Crystal record: Hg4ZnS3Se2 (R3m)

Hg4ZnS3Se2 was modelled from Cd4ZnS3Se2 (R3m; itself made from CdS by substitution) by replacing Cd by Hg.

Method
r2SCAN: meta-GGA DFT (our DFT code), gave the structure
HSE06: hybrid DFT (VASP), at the r2SCAN geometry
PBEsol: plane-wave DFT (our DFT code), relaxed for itself
PET-OMAD-S: machine-learned potential, relaxed for itself

Computing times, on virtual CPUs of a shared AMD EPYC server
Method | k-points | One run
r2SCAN (our DFT code) | 7×7×7 | 2.5 min on 1 CPU
PBEsol (our DFT code) | 7×7×7 | 1.7 min on 1 CPU
TM (VASP) | 7×7×7 | not given
r2SCAN+SOC (our DFT code) | 7×7×7 | 1.7 min on 4 CPUs
HSE06 (VASP) | 4×4×4 | not given
HSEsol (our DFT code) | 4×4×4 | 1.7 min on 2 CPUs
PET-OMAD-S | n/a | under 1 s on 1 CPU
One run is the wall time to compute the 10-atom cell from scratch, at fixed geometry with those k-points, plus any analysis of its bands, orbitals and charges, which differs between methods. Semilocal runs correct the energies, forces and stresses of HSEsol (our DFT code) for a coarse k-mesh, and a single run's time leaves them out.

Spin-orbit coupling is left out of the properties listed below, though the crystal holds Hg. The formation energy's elemental references include the S8 molecule.

Properties
Property | Method and value
Band gap (eV) | r2SCAN gives 0.00, HSE06 gives 0.29, PBEsol gives 0.00
Formation energy (eV/atom) | r2SCAN gives −0.354, PBEsol gives −0.293, PET-OMAD-S gives −0.286
Volume per atom (Å³) | r2SCAN gives 26.01, PBEsol gives 25.39, PET-OMAD-S gives 25.36
Bulk modulus (GPa) | PBEsol gives 59, PET-OMAD-S gives 57
Shear modulus (GPa) | PBEsol gives 17, PET-OMAD-S gives 16
Debye temperature from elasticity (K) | PBEsol gives 173, PET-OMAD-S gives 171

It has no band gap in r2SCAN.

Stability
At 0 K, r2SCAN finds no imaginary vibration at the zone centre.

Structure
Trigonal, R3m (No. 160, hexagonal axes), with a = 4.181 Å, c = 51.538 Å
S 3a (0, 0, 0.5480), 3a (0, 0, 0.7532), 3a (0, 0, 0.3534)
Zn 3a (0, 0, 0.7982)
Se 3a (0, 0, 0.9514), 3a (0, 0, 0.1456)
Hg 3a (0, 0, 0.0029), 3a (0, 0, 0.5971), 3a (0, 0, 0.1973), 3a (0, 0, 0.4029)

Zn has 1 S at 2.32 and 3 Se at 2.52 Å.